Relaxed structures from a DFT study of Ge on Mg's site in MgF2 (P42/mnm)

They can include metastable forms and reference structures, such as a clean host or a free molecule. Learned potentials proposed many of the starting structures, and made any amorphous part.

A periodic cell (F128GeMg63, charge +2), relaxed in r2SCAN:
192
Lattice="-9.2388 -9.2388 0 9.2388 -9.2388 0 0 -9.2388 12.1788" pbc="T T T"
F -1.382 -15.291 0
Mg 0.005 -13.842 0
F -3.222 -12.463 0
F 1.414 -12.474 -0.001
F 6.055 -12.42 -0.001
F 3.234 -10.653 -0.001
F -6.05 -10.622 0
F -1.401 -10.643 -0.001
Mg -4.599 -9.236 -0.001
Mg 0 -9.239 -0.001
Mg 4.599 -9.241 -0.001
F -7.954 -7.956 0.001
F 6.05 -7.856 -0.001
F -3.234 -7.825 -0.001
F 1.401 -7.835 0
F -6.055 -6.058 -0.001
F -1.414 -6.003 -0.001
F 3.223 -6.015 -0.001
Mg -4.619 -4.62 -0.001
Mg -0.004 -4.636 -0.001
Mg 4.62 -4.62 -0.001
F -0.858 -17.62 1.361
F -8.381 -10.098 1.361
Mg -2.379 -16.099 1.516
F 0.91 -14.81 1.504
F -3.728 -14.75 1.52
F -5.511 -12.967 1.52
F -0.914 -12.972 1.522
F 3.717 -12.958 1.52
Mg -6.859 -11.618 1.516
Mg -2.306 -11.548 1.517
Mg 2.309 -11.548 1.52
F -3.73 -10.154 1.521
F 0.914 -10.153 1.51
F 5.57 -10.145 1.503
F -5.569 -8.332 1.504
F -0.914 -8.326 1.51
F 3.73 -8.323 1.521
Mg -2.308 -6.929 1.52
Mg 2.307 -6.929 1.517
F -3.718 -5.52 1.52
F 0.915 -5.504 1.52
F -0.908 -3.666 1.503
Mg 2.371 -16.11 1.589
Mg 6.868 -11.607 1.589
F -3.164 -17.11 3.013
F 1.375 -17.104 3.006
F -1.367 -15.316 3.014
Mg 0.004 -13.861 3.045
F -3.223 -12.462 3.032
F 1.411 -12.477 3.032
F -7.872 -12.4 3.013
F -6.075 -10.606 3.014
F -1.4 -10.641 3.031
F 3.238 -10.65 3.032
F 7.864 -10.612 3.006
Mg -4.619 -9.236 3.045
Mg 0 -9.238 3.018
Mg 4.619 -9.241 3.045
F -3.237 -7.828 3.032
F 1.4 -7.836 3.03
F -1.41 -6 3.032
F 3.224 -6.015 3.032
Mg -0.004 -4.617 3.044
F 3.224 -15.256 3.092
Mg -4.619 -13.858 3.058
Mg 4.619 -13.859 3.065
F 6.015 -12.462 3.092
Mg 0 -18.477 3.175
Mg -2.309 -11.55 4.548
F 0.915 -10.154 4.533
F -0.915 -8.324 4.534
Mg 2.31 -6.927 4.547
F 0.915 -19.391 4.604
F -0.914 -17.564 4.605
F 3.689 -17.577 4.56
Mg -2.316 -16.163 4.583
Mg 2.308 -16.171 4.603
F -3.705 -14.773 4.555
F 0.902 -14.79 4.56
F 5.53 -14.768 4.574
F -0.915 -12.963 4.557
F -5.534 -12.943 4.555
F 3.709 -12.949 4.574
F 8.338 -12.927 4.56
Mg -6.923 -11.555 4.583
Mg 2.313 -11.552 4.556
Mg 6.931 -11.546 4.603
F -3.722 -10.155 4.557
F 5.55 -10.139 4.559
F 3.723 -8.322 4.557
Mg -2.312 -6.926 4.556
F 0.916 -5.514 4.556
Mg 0 -9.239 6.024
F 1.398 -21.698 6.095
F -1.395 -19.873 6.106
F 3.221 -19.876 6.096
F -3.22 -17.079 6.096
F 1.395 -17.083 6.105
F -6.019 -15.258 6.07
F -1.398 -15.258 6.095
F 3.219 -15.259 6.108
Mg -4.619 -13.858 6.084
Mg 0 -13.858 6.089
Mg 4.619 -13.858 6.094
F -3.219 -12.458 6.07
F 1.398 -12.459 6.082
F 6.02 -12.458 6.107
F -1.394 -10.634 6.072
F 3.221 -10.637 6.082
Mg -4.619 -9.239 6.089
Mg 4.62 -9.239 6.089
F -3.22 -7.84 6.082
F 1.396 -7.844 6.071
F -1.398 -6.019 6.082
Mg 0 -4.62 6.089
Mg 0 -18.478 6.153
F -0.916 -22.203 7.622
Mg -2.31 -20.789 7.63
Mg 2.312 -20.791 7.622
F -3.723 -19.394 7.62
F 0.915 -19.393 7.643
F -5.55 -17.577 7.618
F -0.915 -17.563 7.644
F 3.723 -17.562 7.62
Mg -6.931 -16.171 7.574
Mg -2.312 -16.165 7.622
Mg 2.31 -16.167 7.63
Mg 6.924 -16.162 7.595
F -8.337 -14.79 7.618
F -3.709 -14.768 7.604
F 0.916 -14.754 7.621
F 5.534 -14.773 7.623
F -5.53 -12.948 7.604
F -0.901 -12.927 7.618
F 3.705 -12.943 7.623
Mg 2.316 -11.554 7.594
Mg -2.307 -11.545 7.574
F 0.914 -10.152 7.573
F -3.688 -10.139 7.618
F -0.914 -8.326 7.574
Mg 0.001 -9.239 9.003
Mg 0.004 -23.1 9.134
F -3.223 -21.702 9.146
F 1.41 -21.717 9.145
F -1.4 -19.88 9.147
F 3.237 -19.889 9.145
Mg -4.619 -18.475 9.133
Mg 4.619 -18.481 9.132
F -3.238 -17.067 9.145
F 1.4 -17.076 9.147
F -6.015 -15.255 9.086
F 3.223 -15.254 9.146
F -1.411 -15.239 9.146
Mg -4.619 -13.858 9.113
Mg -0.004 -13.856 9.132
Mg 4.619 -13.858 9.119
F -3.224 -12.461 9.085
Mg 0 -18.478 9.16
F -7.863 -17.104 9.171
F 6.075 -17.11 9.164
F 7.872 -15.316 9.164
F 1.366 -12.401 9.164
F -1.374 -10.612 9.171
F 3.164 -10.607 9.164
Mg -6.868 -16.11 10.588
Mg -2.371 -11.606 10.588
F 0.909 -24.05 10.675
F -0.915 -22.212 10.657
F 3.718 -22.196 10.658
Mg -2.307 -20.788 10.661
Mg 2.309 -20.788 10.658
F -3.73 -19.394 10.657
F 0.915 -19.391 10.668
F 5.569 -19.384 10.674
F -5.569 -17.571 10.674
F -0.914 -17.564 10.668
F 3.73 -17.562 10.656
Mg -2.309 -16.168 10.658
Mg 2.307 -16.169 10.66
Mg 6.859 -16.099 10.662
F -3.717 -14.759 10.658
F 0.915 -14.744 10.656
F 5.511 -14.75 10.658
F 3.728 -12.967 10.658
F -0.909 -12.906 10.674
Mg 2.38 -11.618 10.661
F 8.381 -17.618 10.816
F 0.859 -10.097 10.816
F 1.382 -12.424 12.177
F -1.284 -10.522 12.177
Ge 0 -9.238 12.177

A periodic cell (F128GeMg63), relaxed in r2SCAN:
192
Lattice="-9.2388 -9.2388 0 9.2388 -9.2388 0 0 -9.2388 12.1788" pbc="T T T"
F -1.383 -15.29 0
Mg -4.619 -13.856 0
Mg 0.007 -13.867 -0.001
F -3.221 -12.46 0
F 1.403 -12.463 -0.001
F 7.73 -10.744 0.001
F -6.046 -10.62 0.001
F -1.398 -10.639 0
F 3.222 -10.643 0
Mg -4.623 -9.229 0
Mg 0.001 -9.237 0
Mg 4.624 -9.246 -0.001
Ge 9.237 -9.235 0
F -3.22 -7.832 0
F 1.399 -7.837 0
F -7.722 -7.73 -0.001
F -5.987 -5.987 0
F -1.402 -6.011 0
F 3.222 -6.014 0
Mg -4.618 -4.617 0
Mg -0.006 -4.609 0
F -3.248 -3.247 -0.001
F 1.385 -3.188 0
Mg -2.338 -16.142 1.546
F -3.717 -14.76 1.518
F 0.919 -14.76 1.534
F -5.521 -12.953 1.518
F -0.914 -12.955 1.514
F 3.71 -12.949 1.532
Mg -6.902 -11.572 1.546
Mg 2.31 -11.55 1.521
Mg -2.31 -11.55 1.518
F -3.712 -10.151 1.515
F 5.518 -10.157 1.535
F 0.911 -10.15 1.514
F -5.516 -8.318 1.536
F -0.91 -8.325 1.515
F 3.712 -8.325 1.515
Mg -2.308 -6.924 1.521
Mg 2.311 -6.925 1.518
F -3.708 -5.526 1.532
F 0.914 -5.521 1.516
F -0.917 -3.716 1.535
Mg 2.354 -16.126 1.554
Mg 6.887 -11.588 1.554
F -0.969 -17.517 1.74
F -8.277 -10.202 1.735
Mg -0.005 -13.853 3.049
F -3.22 -12.458 3.04
F 1.398 -12.458 3.042
F -1.399 -10.639 3.035
F 3.218 -10.638 3.042
Mg -4.61 -9.242 3.049
Mg 0.001 -9.237 3.028
Mg 4.611 -9.234 3.049
F -3.216 -7.837 3.042
F 1.4 -7.836 3.035
F -1.397 -6.017 3.043
F 3.221 -6.017 3.04
Mg 0.006 -4.622 3.05
Mg 0 -18.477 3.143
F 1.411 -17.068 3.061
F -3.264 -17.046 3.068
F -1.43 -15.218 3.067
F 3.231 -15.247 3.075
Mg -4.619 -13.857 3.052
Mg 4.62 -13.858 3.055
F -7.807 -12.498 3.069
F 6.009 -12.469 3.075
F -5.978 -10.666 3.067
F 7.829 -10.65 3.063
F 0.912 -10.15 4.542
F -0.911 -8.325 4.542
F 0.917 -19.393 4.628
F -0.917 -17.561 4.628
F 3.71 -17.569 4.569
Mg -2.318 -16.161 4.58
Mg 2.309 -16.169 4.584
F -3.713 -14.762 4.573
F 0.907 -14.769 4.568
F 5.531 -14.767 4.571
F -5.524 -12.951 4.573
F -0.904 -12.938 4.57
F 3.709 -12.947 4.57
F 8.333 -12.944 4.57
Mg -6.921 -11.554 4.58
Mg -2.31 -11.549 4.56
Mg 2.311 -11.55 4.562
Mg 6.93 -11.547 4.585
F -3.698 -10.143 4.571
F 5.53 -10.145 4.569
F 3.699 -8.333 4.571
Mg -2.309 -6.926 4.562
Mg 2.311 -6.927 4.559
F 0.906 -5.537 4.571
Mg 0.001 -9.238 6.046
F -1.399 -19.875 6.104
Mg -4.619 -18.476 6.089
Mg 0 -18.477 6.133
F -3.226 -17.072 6.099
F 1.398 -17.078 6.104
F 6.013 -17.072 6.08
F -6.018 -15.257 6.082
F -1.403 -15.25 6.097
F 3.219 -15.257 6.096
F 7.836 -15.25 6.08
Mg -9.238 -13.857 6.09
Mg -4.619 -13.857 6.091
Mg 0.001 -13.857 6.089
Mg 4.62 -13.857 6.088
F -7.834 -12.464 6.099
F -3.218 -12.457 6.082
F 1.404 -12.463 6.081
F 6.019 -12.457 6.096
F -6.012 -10.641 6.098
F -1.397 -10.636 6.074
F 3.227 -10.642 6.08
Mg -4.619 -9.238 6.089
F 1.4 -7.839 6.074
F -0.905 -22.177 7.608
Mg -2.31 -20.787 7.619
Mg 2.311 -20.788 7.616
F -3.698 -19.382 7.608
F 0.912 -19.389 7.636
F -5.529 -17.569 7.61
F -0.911 -17.564 7.637
F 3.698 -17.572 7.607
Mg -6.929 -16.168 7.594
Mg -2.309 -16.164 7.616
Mg 2.311 -16.165 7.619
Mg 6.922 -16.16 7.598
F -8.332 -14.77 7.609
F -3.707 -14.766 7.608
F 0.906 -14.776 7.608
F 5.524 -14.763 7.605
F 3.715 -12.951 7.606
F -5.53 -12.946 7.607
F -0.906 -12.945 7.609
Mg 2.319 -11.553 7.599
Mg -2.308 -11.545 7.594
F 0.918 -10.153 7.551
F -3.709 -10.145 7.61
F -0.916 -8.321 7.55
Mg 0.001 -9.237 9.035
Mg -0.005 -23.092 9.129
F -3.22 -21.697 9.138
F 1.398 -21.697 9.136
F -1.399 -19.878 9.144
F 3.218 -19.877 9.137
Mg -4.609 -18.48 9.13
Mg 4.611 -18.472 9.129
F -7.828 -17.065 9.116
F -3.216 -17.076 9.136
F 1.4 -17.075 9.143
F 5.975 -17.046 9.11
F -1.397 -15.256 9.136
F 3.221 -15.255 9.139
F -6.008 -15.245 9.103
F 7.808 -15.216 9.11
Mg -4.618 -13.855 9.124
Mg 0.006 -13.861 9.129
Mg 4.62 -13.857 9.127
F -3.23 -12.466 9.104
F 1.431 -12.496 9.111
F 3.261 -10.665 9.113
F -1.409 -10.648 9.116
Mg 0 -18.476 9.151
F 8.271 -17.514 10.438
F 0.963 -10.2 10.443
F 0.919 -23.998 10.643
F 3.711 -22.186 10.646
F 5.52 -19.394 10.643
F -5.515 -17.556 10.643
Mg -6.884 -16.125 10.624
Mg 6.901 -16.141 10.632
F -3.708 -14.764 10.646
F -0.916 -12.954 10.644
Mg -2.351 -11.587 10.624
Mg 2.337 -11.571 10.633
F -0.914 -22.194 10.663
Mg -2.31 -20.789 10.661
Mg 2.31 -20.79 10.657
F -3.711 -19.389 10.664
F 0.912 -19.388 10.664
F -0.91 -17.564 10.664
F 3.713 -17.563 10.663
Mg -2.309 -16.163 10.657
Mg 2.311 -16.165 10.661
F 0.915 -14.76 10.664
F 5.522 -14.759 10.661
F 3.718 -12.952 10.66
F 6.046 -17.094 12.177

A periodic cell (F128GeMg63, charge -2), relaxed in r2SCAN:
192
Lattice="-9.2388 -9.2388 0 9.2388 -9.2388 0 0 -9.2388 12.1788" pbc="T T T"
F -1.423 -15.186 0.024
F 5.975 -12.497 0.002
F 1.42 -12.447 0.003
F -1.41 -10.61 0.001
F -3.212 -7.839 0.006
F 5.968 -7.787 0.014
F 3.209 -6.017 0.005
Mg -0.026 -4.608 0.007
F -1.445 -1.664 0.071
Mg 2.295 -16.173 1.51
Mg -2.35 -16.123 1.531
F -3.74 -14.742 1.541
F 0.921 -14.73 1.549
F -5.493 -12.924 1.488
F -0.886 -12.909 1.511
F 3.707 -12.944 1.537
Mg -6.968 -11.574 1.52
Mg -2.311 -11.546 1.514
Mg 2.317 -11.541 1.52
F 0.906 -10.15 1.518
F 5.49 -10.18 1.519
F -3.694 -10.135 1.518
F -5.513 -8.313 1.522
F -0.904 -8.321 1.518
F 3.697 -8.343 1.521
Mg -2.307 -6.922 1.536
Mg 2.316 -6.935 1.518
F 0.876 -5.598 1.492
F -3.713 -5.538 1.533
Mg 6.904 -11.609 1.585
F -0.945 -3.806 1.581
F -1.032 -17.446 1.818
F -8.496 -10.957 2.402
Mg 0.006 -18.566 3.006
F 1.422 -17.118 3.048
F 3.2 -15.265 3.048
Mg 4.598 -13.886 3.047
Mg -0.01 -13.838 3.041
F -3.206 -12.456 3.037
F 1.404 -12.448 3.049
F -5.965 -10.672 3.039
F -1.401 -10.633 3.038
F 3.213 -10.634 3.046
Mg -4.624 -9.243 3.043
Mg -0.003 -9.236 3.037
Mg 4.629 -9.244 3.045
F 1.408 -7.854 3.035
F 3.226 -6.038 3.049
F -3.302 -17.025 3.074
F -1.464 -15.155 3.067
Mg -4.658 -13.824 3.059
F 5.991 -12.509 3.092
F 7.633 -10.565 3.108
F -3.215 -7.845 3.053
F -1.399 -6.034 3.069
Mg 0.056 -4.655 3.062
F -7.502 -12.916 3.171
Mg -2.301 -16.164 4.548
Mg -6.958 -11.564 4.515
F 0.916 -10.156 4.542
F 3.714 -17.564 4.568
F -0.896 -17.546 4.59
Mg 2.276 -16.196 4.559
F -3.716 -14.76 4.579
F 0.889 -14.772 4.558
F 5.503 -14.791 4.563
F -5.422 -12.875 4.621
F -0.893 -12.922 4.572
F 3.7 -12.949 4.563
F 8.374 -12.917 4.552
Mg -2.315 -11.55 4.564
Mg 6.91 -11.558 4.593
Mg 2.316 -11.545 4.572
F 5.47 -10.183 4.591
F -3.695 -10.139 4.568
F -0.9 -8.33 4.551
F 3.701 -8.336 4.569
Mg -2.31 -6.935 4.595
Mg 2.313 -6.938 4.561
F 0.837 -5.644 4.623
F 0.937 -19.365 4.718
Mg 0.001 -23.093 6.089
F -1.445 -19.837 6.097
Mg -4.617 -18.475 6.086
Mg -0.021 -18.451 6.105
Mg 4.621 -18.473 6.088
F -3.207 -17.077 6.078
F 1.388 -17.058 6.116
F 6.013 -17.074 6.098
F -6.024 -15.222 6.069
F -1.408 -15.24 6.091
F 3.175 -15.248 6.061
F 7.798 -15.208 6.097
Mg 0.001 -13.854 6.088
Mg 4.595 -13.871 6.078
Mg -4.596 -13.837 6.098
F -7.792 -12.503 6.078
F -3.176 -12.459 6.112
F 1.41 -12.467 6.085
F 6.024 -12.486 6.106
F -1.385 -10.651 6.058
F -6.01 -10.634 6.079
F 3.21 -10.631 6.097
Mg 0.022 -9.257 6.071
F 1.443 -7.868 6.079
F -0.941 -8.349 7.458
F -0.833 -22.061 7.552
Mg -2.312 -20.771 7.614
Mg 2.31 -20.774 7.582
F -3.702 -19.374 7.607
F 0.901 -19.378 7.623
F 3.702 -17.566 7.609
F -5.464 -17.523 7.579
F -0.914 -17.55 7.633
Mg -6.907 -16.151 7.582
Mg -2.315 -16.162 7.603
Mg 2.319 -16.158 7.611
F -8.374 -14.794 7.623
F -3.699 -14.759 7.612
F 0.896 -14.785 7.603
F 5.417 -14.842 7.551
F -5.502 -12.916 7.612
F -0.888 -12.936 7.617
F 3.718 -12.948 7.6
Mg -2.274 -11.511 7.615
Mg 2.302 -11.543 7.628
F 0.897 -10.161 7.586
F -3.712 -10.146 7.606
Mg 6.961 -16.141 7.664
F 7.488 -14.775 8.996
Mg -0.058 -23.06 9.115
F -3.226 -21.668 9.127
F 1.4 -21.675 9.106
F -1.408 -19.852 9.14
F 3.217 -19.863 9.122
Mg -4.63 -18.462 9.13
Mg 0.004 -18.471 9.137
Mg 4.63 -18.466 9.133
F -7.614 -17.156 9.065
F -3.211 -17.075 9.129
F 1.402 -17.075 9.136
F 5.988 -17.051 9.143
F -1.402 -15.26 9.126
F 3.209 -15.252 9.139
F -5.989 -15.199 9.082
Mg 0.012 -13.869 9.134
Mg 4.667 -13.89 9.119
Mg -4.597 -13.822 9.128
F 1.464 -12.549 9.111
F -3.198 -12.444 9.126
F 3.297 -10.678 9.105
F -1.422 -10.588 9.124
Mg -0.008 -9.132 9.167
F 8.536 -16.704 9.745
F 1.019 -10.257 10.364
F 0.954 -23.893 10.596
F 3.716 -22.17 10.643
Mg 2.308 -20.787 10.639
Mg -6.903 -16.099 10.587
F -3.706 -14.763 10.638
F -0.918 -12.977 10.627
F 3.744 -12.967 10.636
Mg 2.346 -11.579 10.646
F -0.875 -22.111 10.684
Mg -2.315 -20.774 10.656
F -3.699 -19.367 10.655
F 0.905 -19.387 10.656
F 5.512 -19.398 10.654
F -0.904 -17.557 10.657
F 3.697 -17.573 10.655
F -5.487 -17.526 10.658
Mg -2.317 -16.166 10.655
Mg 2.314 -16.163 10.659
Mg 6.991 -16.163 10.665
F 0.888 -14.799 10.664
F 5.501 -14.796 10.688
Mg -2.295 -11.534 10.661
F 1.438 -26.037 12.097
Mg 0.028 -23.099 12.168
Mg 4.62 -23.093 12.177
F -3.207 -21.693 12.17
F -5.977 -19.918 12.171
F 3.213 -19.869 12.169
Mg -4.636 -18.473 12.178
Mg 0.001 -18.474 12.176
Mg 4.636 -18.474 12.176
Ge 9.212 -18.455 12.161
F 1.411 -17.098 12.172
F -1.419 -15.259 12.173
F -5.971 -15.214 12.173
Mg 4.624 -13.859 12.175
F 1.426 -12.523 12.155

A periodic cell (F128GeMg63, charge -1, atomic moments summing to 0.5 μB), relaxed in r2SCAN:
192
Lattice="-9.2388 -9.2388 0 9.2388 -9.2388 0 0 -9.2388 12.1788" pbc="T T T"
F -1.422 -15.225 0.006
F -3.217 -12.457 0.001
F 1.408 -12.462 0.001
F -6.008 -10.655 0.01
F -1.402 -10.628 0.002
F 3.218 -10.641 0
Mg -4.63 -9.233 0.002
Mg 0.001 -9.24 0.001
Mg 4.632 -9.246 0
Ge 9.229 -9.236 0.005
F 1.404 -7.852 0
F -3.216 -7.838 0.002
F -1.406 -6.018 0.001
F 3.219 -6.022 0
Mg -4.619 -4.621 0.001
Mg -0.01 -4.612 0.004
Mg 4.62 -4.62 0
F -3.253 -3.261 0.007
F -1.476 -1.598 0.029
Mg -2.315 -16.163 1.531
Mg 2.328 -16.146 1.539
F -3.719 -14.771 1.526
F 0.919 -14.745 1.548
F -5.498 -12.958 1.517
F 3.706 -12.953 1.534
F -0.897 -12.929 1.518
Mg 2.314 -11.554 1.523
Mg -2.309 -11.547 1.518
F 0.913 -10.156 1.511
F 5.506 -10.178 1.529
F -3.691 -10.135 1.515
F -5.509 -8.313 1.535
F -0.909 -8.325 1.513
F 3.702 -8.341 1.518
Mg -2.31 -6.927 1.524
Mg 2.315 -6.936 1.517
F 0.894 -5.568 1.507
F -3.712 -5.538 1.533
Mg -6.912 -11.593 1.553
Mg 6.905 -11.597 1.569
F -0.917 -3.755 1.566
F -0.941 -17.486 1.839
F -8.313 -10.481 2.105
Mg 4.61 -13.871 3.048
Mg -0.009 -13.849 3.049
F -3.211 -12.462 3.042
F 1.399 -12.459 3.047
F -1.398 -10.638 3.037
F 3.217 -10.64 3.044
Mg -4.61 -9.246 3.049
Mg 0.003 -9.241 3.019
Mg 4.62 -9.245 3.045
F 1.409 -7.851 3.034
F -3.216 -7.842 3.046
F 3.226 -6.029 3.042
F 1.431 -17.092 3.074
F -3.27 -17.048 3.07
F 3.219 -15.256 3.064
F -1.453 -15.187 3.071
Mg -4.617 -13.86 3.057
F -7.681 -12.679 3.113
F 5.996 -12.485 3.076
F -5.919 -10.704 3.082
F 7.736 -10.612 3.102
F -1.396 -6.032 3.051
Mg 0.026 -4.654 3.056
Mg -0.005 -18.504 3.172
F 0.917 -10.156 4.527
F -0.905 -8.327 4.529
F 3.72 -17.567 4.574
Mg -2.311 -16.164 4.57
Mg 2.304 -16.179 4.581
F -3.711 -14.772 4.583
F 0.904 -14.772 4.57
F 5.52 -14.777 4.566
F 3.706 -12.952 4.567
F -5.489 -12.944 4.596
F -0.9 -12.932 4.575
F 8.341 -12.94 4.555
Mg -6.924 -11.563 4.561
Mg -2.31 -11.55 4.561
Mg 2.314 -11.553 4.564
Mg 6.913 -11.556 4.593
F 5.499 -10.165 4.581
F -3.684 -10.135 4.576
F 3.705 -8.34 4.566
Mg -2.312 -6.931 4.57
Mg 2.32 -6.938 4.558
F 0.882 -5.59 4.596
F 0.908 -19.41 4.71
F -0.903 -17.544 4.655
Mg 0.014 -9.245 6.025
F -1.43 -19.859 6.111
F -3.218 -17.077 6.095
F 1.397 -17.076 6.115
F 6.008 -17.068 6.086
F -6.013 -15.254 6.08
F 3.208 -15.257 6.088
F -1.408 -15.245 6.101
F 7.814 -15.228 6.08
Mg -4.609 -13.856 6.098
Mg 0.001 -13.859 6.09
Mg 4.611 -13.862 6.082
F -7.811 -12.49 6.1
F -3.206 -12.461 6.093
F 1.411 -12.473 6.08
F 6.015 -12.464 6.1
F -6.005 -10.651 6.094
F -1.394 -10.642 6.065
F 3.221 -10.642 6.084
Mg -4.618 -9.239 6.09
Mg 4.621 -9.24 6.09
F 1.433 -7.859 6.068
Mg 0.002 -4.62 6.09
Mg -0.011 -18.474 6.155
F 0.905 -10.176 7.523
F -0.906 -8.308 7.467
F -0.879 -22.127 7.583
Mg -2.317 -20.781 7.622
Mg 2.315 -20.787 7.609
F -3.703 -19.379 7.614
F -5.495 -17.553 7.598
F 3.688 -17.582 7.605
Mg -6.909 -16.162 7.587
Mg -2.312 -16.166 7.616
Mg 2.313 -16.168 7.62
Mg 6.927 -16.155 7.618
F -8.34 -14.779 7.625
F -3.704 -14.767 7.613
F 0.902 -14.787 7.605
F 5.489 -14.776 7.585
F -5.518 -12.942 7.615
F -0.902 -12.946 7.611
F 3.714 -12.946 7.598
Mg 2.313 -11.555 7.61
Mg -2.301 -11.539 7.6
F -3.718 -10.152 7.607
F 0.908 -19.391 7.652
F -0.914 -17.562 7.652
Mg 0.009 -9.214 9.004
Mg -0.024 -23.063 9.124
F -3.224 -21.689 9.138
F 1.399 -21.686 9.129
F -1.407 -19.867 9.146
F 3.218 -19.876 9.134
Mg -4.619 -18.474 9.136
Mg 4.613 -18.472 9.132
F -7.728 -17.111 9.076
F -3.214 -17.079 9.136
F 1.4 -17.081 9.143
F 5.929 -17.019 9.1
F -1.397 -15.26 9.134
F 3.213 -15.256 9.139
F -5.995 -15.233 9.105
F 7.679 -15.032 9.064
Mg 0.011 -13.87 9.131
Mg 4.619 -13.857 9.124
Mg -4.608 -13.848 9.132
F -3.217 -12.463 9.116
F 1.453 -12.529 9.109
F 3.269 -10.668 9.111
F -1.432 -10.623 9.108
Mg 0 -18.477 9.161
F 8.336 -17.215 10.064
F 0.937 -10.23 10.345
F 0.917 -23.964 10.614
F 3.714 -22.181 10.647
F 5.51 -19.407 10.646
Mg -6.905 -16.124 10.612
Mg 6.918 -16.124 10.627
F -3.704 -14.766 10.647
F -0.918 -12.974 10.631
Mg -2.328 -11.575 10.642
Mg 2.313 -11.552 10.65
F -0.891 -22.149 10.673
Mg -2.313 -20.782 10.664
Mg 2.312 -20.791 10.656
F -3.701 -19.377 10.662
F 0.911 -19.393 10.668
F -0.91 -17.562 10.669
F 3.694 -17.583 10.665
F -5.503 -17.54 10.652
Mg -2.311 -16.165 10.658
Mg 2.311 -16.171 10.662
F 0.899 -14.789 10.663
F 5.5 -14.761 10.663
F 3.719 -12.945 10.654
F 1.475 -26.123 12.152
Mg 0.012 -23.106 12.177
F 6.006 -17.059 12.17
F -5.986 -15.22 12.175
F 1.422 -12.492 12.176
